Relaxed structures: WTiSn2S8

One point defect at a time was put into WTiSn2S8: Sn vacancy; H interstitial. The perfect cell has 24 atoms. Its lattice was held, and the atoms relaxed.

A neutral Sn vacancy in WTiSn2S8 (C2/m), 24-atom cell, relaxed in r2SCAN:
23
Lattice="2.2704 -3.731 5.8567 2.2704 3.731 5.8567 -10.2254 -3.731 5.4572" pbc="T T T"
W 0 0 0
Sn -5.113 -1.866 2.729
Sn 1.135 -1.866 2.928
S 0.205 0.436 3.629
S -2.969 -1.681 4.223
W -3.978 0 5.657
S 0.862 -2.149 6.817
S -1.994 -0.009 6.979
S -1.764 -3.814 7.124
S -4.966 -1.698 7.095
S 1.308 1.955 7.231
S -8.731 -3.325 7.317
Ti 0.202 -3.699 8.488
Sn -2.842 -1.866 8.585
Ti -5.887 -0.032 8.683
S -6.992 -5.686 9.939
S 3.046 -0.406 9.854
S -3.921 0.083 10.047
S -0.719 -2.033 10.076
S -3.691 -3.722 10.191
S -6.547 -1.582 10.354
S -2.716 -2.05 12.948
S -5.89 -4.167 13.542

A neutral Sn vacancy in WTiSn2S8 (C2/m), 24-atom cell, relaxed in PBEsol:
23
Lattice="2.285 -3.7109 5.7932 2.285 3.7109 5.7932 -10.0433 -3.7109 5.3018" pbc="T T T"
W 0 0 0
Sn -5.022 -1.855 2.651
Sn 1.143 -1.855 2.897
S 0.212 0.496 3.576
S -2.878 -1.696 4.148
W -3.879 0 5.548
S 0.847 -2.141 6.715
S -1.885 -0.008 6.834
S -4.859 -1.711 6.949
S -1.645 -3.794 6.989
S -8.556 -3.258 7.143
S 1.331 1.942 7.14
Ti 0.266 -3.696 8.418
Sn -2.737 -1.855 8.444
Ti -5.739 -0.015 8.47
S -6.804 -5.653 9.748
S 3.083 -0.453 9.745
S -0.615 -2 9.939
S -3.828 0.083 9.899
S -3.588 -3.703 10.054
S -6.32 -1.57 10.173
S -2.596 -2.015 12.741
S -5.685 -4.207 13.312

A neutral H interstitial in WTiSn2S8 (C2/m), 24-atom cell, relaxed in r2SCAN:
{"group": "C2/m", "cell": {"a": 12.563, "b": 7.462, "c": 12.502, "beta": 113.02}, "sites": [["H", "2c", 0, 0, 0.5], ["S", "4i", 0.1205, 0, 0.8883], ["S", "4i", 0.1226, 0.5, 0.3854], ["S", "4i", 0.136, 0, 0.3713], ["S", "4i", 0.1437, 0.5, 0.8663], ["S", "8j", 0.1173, 0.2634, 0.6246], ["S", "8j", 0.1324, 0.2267, 0.1312], ["Sn", "8j", 0.0023, 0.2568, 0.2416], ["Ti", "2a", 0, 0, 0], ["Ti", "2d", 0, 0.5, 0.5], ["W", "4i", 0.239, 0.5, 0.724]]}

A neutral H interstitial in WTiSn2S8 (C2/m), 24-atom cell, relaxed in PBEsol:
{"group": "C2/m", "cell": {"a": 12.455, "b": 7.422, "c": 12.338, "beta": 113.81}, "sites": [["H", "2c", 0, 0, 0.5], ["S", "4i", 0.1235, 0, 0.8922], ["S", "4i", 0.1257, 0.5, 0.3896], ["S", "4i", 0.1393, 0, 0.3749], ["S", "4i", 0.147, 0.5, 0.8689], ["S", "8j", 0.1168, 0.26, 0.6226], ["S", "8j", 0.1332, 0.2283, 0.1304], ["Sn", "8j", 0.0024, 0.2564, 0.2427], ["Ti", "2a", 0, 0, 0], ["Ti", "2d", 0, 0.5, 0.5], ["W", "4i", 0.24, 0.5, 0.7267]]}
